Orthorhombic La2Y4Au4ZnAgIn6 from first principles

La2Y4Au4ZnAgIn6 was derived from CaY2Au2AgIn3 (Amm2) by rearranging the Ca and Y atoms into a pattern of space group Imm2, then replacing 50% of the Ag by Zn in an ordered pattern, then replacing Ca by La.

Our DFT code relaxed the cell in r2SCAN, with our DFT code's soft PAW datasets, plane waves to 500 eV, Gaussian smearing of 0.1 eV. A copy was also relaxed with the hybrid HSE06 (our DFT code), PBEsol (our DFT code) and the machine-learned potential SevenNet-l3i5.

Computing times, on virtual CPUs of a shared AMD EPYC server
Method | k-points | One run
r2SCAN (our DFT code) | 5×5×5 | 2.1 min on 2 CPUs
r2SCAN (GPAW) | 5×5×5 | not given
PBEsol (our DFT code) | 5×5×5 | 2.8 min on 1 CPU
r2SCAN+rVV10 (our DFT code) | 5×5×5 | 78 s on 2 CPUs
HISS (our DFT code) | 5×5×5 | 85 s on 16 CPUs
HSE06 (our DFT code) | 5×5×5 | 89 s on 16 CPUs
SevenNet-l3i5 | n/a | under 1 s on 1 CPU
One run is the wall time to compute the 18-atom cell from scratch, at fixed geometry with those k-points, plus any analysis of its bands, orbitals and charges, which differs between methods.

HSE06 tends to make a metal's bands too wide and its moments too large, so a GGA is often nearer to measurement. The density of states is a broadened average over interpolated bands, and can be 20% or more from the value at the Fermi level itself.

data_La2Y4Au4ZnAgIn6
_symmetry_space_group_name_H-M 'Imm2'
_symmetry_Int_Tables_number 44
_cell_length_a 8.3
_cell_length_b 13.313
_cell_length_c 7.711
_cell_angle_alpha 90
_cell_angle_beta 90
_cell_angle_gamma 90
loop_
_atom_site_label
_atom_site_fract_x
_atom_site_fract_y
_atom_site_fract_z
Y1 0 0 0.0036
Y2 0 0.5 0.4914
La1 0 0.2082 0.618
Y3 0 0.2958 0.1128
Zn1 0 0 0.4096
Ag1 0.5 0 0.4012
In1 0.2528 0 0.6582
In2 0.2448 0.1239 0.2823
Au1 0.2492 0.336 0.4092

Property | r2SCAN | HSE06 | PBEsol | SevenNet-l3i5
Formation energy (eV/atom) | −0.763 | −0.743 | −0.698 | −0.677
Volume per atom (Å³) | 23.67 | 23.79 | 22.93 | 24.22
Density of states within 0.4 eV of E_F (states/eV per atom) | 0.44 | 0.36 | 0.47 | n/a

It has no band gap in r2SCAN. It has none in HISS or HSE06 either.